CaTi2Ga2 (P4/nmm)

This crystal was modelled from CaTi2Pb2 (P4/nmm; itself made from CaBe2Ge2 by substitution) by replacing Pb by Ga.

Structure relaxed by PBEsol in the program VASP.

Computing times, on virtual CPUs of a shared server
Method | k-points | One run
PBEsol (VASP) | 7×7×2 | 61 s on 4 CPUs
SCAN (VASP) | 7×7×2 | 9.5 min on 2 CPUs
One run is the wall time to compute the 10-atom cell from scratch, at fixed geometry with those k-points, plus any analysis of its bands, orbitals and charges, which differs between methods.

The cell's proportions changed by 44% as it relaxed.

{"space_group": "P4/nmm (No. 129, origin choice 1)", "abc_angstrom": [4.662, 4.662, 9.327], "angles": [90, 90, 90], "sites": [["Ca", "2c", 0, 0.5, 0.2479], ["Ti", "2c", 0.5, 0, 0.1064], ["Ti", "2b", 0, 0, 0.5], ["Ga", "2a", 0, 0, 0], ["Ga", "2c", 0.5, 0, 0.3811]]}

Property | PBEsol
Formation energy (eV/atom) | −0.138
Volume per atom (Å³) | 20.27

It has no band gap in PBEsol. The machine-learned potential SevenNet-0 has no result, as it relaxes the crystal to another structure.